Y2IrPdC (P4/mmm)

This crystal was derived from Y2IrAuC (P4/mmm) by replacing Au by Pd.

How was it computed?
Structure relaxed by r2SCAN in our DFT code. Relaxed separately: the hybrid HSE06 (our DFT code).

Computing times, on virtual CPUs of a shared AMD EPYC server
Method | k-points | One run
r2SCAN (our DFT code) | 7×7×9 | 29 s on 1 CPU
MS0 (VASP) | 7×7×9 | not given
r2SCAN+SOC (our DFT code) | 7×7×9 | 67 s on 1 CPU
HSE06 (our DFT code) | 6×6×7 | 64 s on 2 CPUs
One run is the wall time to compute the 5-atom cell from scratch, at fixed geometry with those k-points, plus any analysis of its bands, orbitals and charges, which differs between methods.

The formation energy's elemental references include diamond-cubic C. The plasma energy is the unscreened one, from the bands' slopes on the Fermi surface, which was sampled on a fine grid of its own, and not on the k-mesh. It is not the plasmon's energy, which is shifted by transitions between bands. Among metals that have been measured, Drude fits to optical data mostly come within 10% of such values for simple and noble metals. They are up to about 40% lower for transition metals and their compounds, and lower still for strongly correlated ones. The mean over directions is a root mean square, and can be far from the value in any one direction: here the values in the basal plane and along c differ by a factor of up to 1.8. Spin-orbit coupling can matter with Ir: in tests on metals with 5d elements, it lowered the plasma energy by 5% typically and 17% at most. The product ρλ of resistivity and mean free path follows from the Fermi surface alone, which was sampled on a fine grid of its own, and not on the k-mesh. It assumes one mean free path λ for all electrons, and gives neither ρ nor λ by itself. The smaller it is, the less resistivity a thin film's or wire's surfaces add. As a guide to real films it is rough: among metals that have been measured, fits to resistivity against thickness match it for some, and are larger for most, at times tenfold. The mean over directions is a harmonic one, and can be far from the value in any one direction: here the values in the basal plane and along c differ by a factor of up to 2.8. Spin-orbit coupling can matter with Ir: in tests on W and Pt, it raised ρλ by 10 to 25%. HSE06 tends to make a metal's bands too wide and its moments too large, so a GGA is often nearer to measurement.

Where are the atoms?
The crystal is tetragonal (P4/mmm). Its primitive cell in POSCAR format:
Y2IrPdC
1.0
4.9715 0 0
0 4.9715 0
0 0 3.815
C Y Ir Pd
1 2 1 1
Direct
0 0 0.5
0 0.5 0.5
0.5 0 0.5
0 0 0
0.5 0.5 0

What does the calculation predict?
Property | Method and value
Formation energy (eV/atom) | r2SCAN gives −0.793, HSE06 gives −0.836
Volume per atom (Å³) | r2SCAN gives 18.86, HSE06 gives 18.84
Drude plasma energy (mean over directions), in eV | r2SCAN gives 4.77
Resistivity times mean free path, ρλ (mean over directions), in 10⁻¹⁶ Ω m² | r2SCAN gives 14.8

It has no band gap in r2SCAN. It has none in HSE06 either.

What is known of its stability?
At 0 K, PBEsol in our DFT code finds an imaginary vibration in a supercell of 180 atoms, which may only come from too few k-points, though HSE06 finds no imaginary vibration at the zone centre.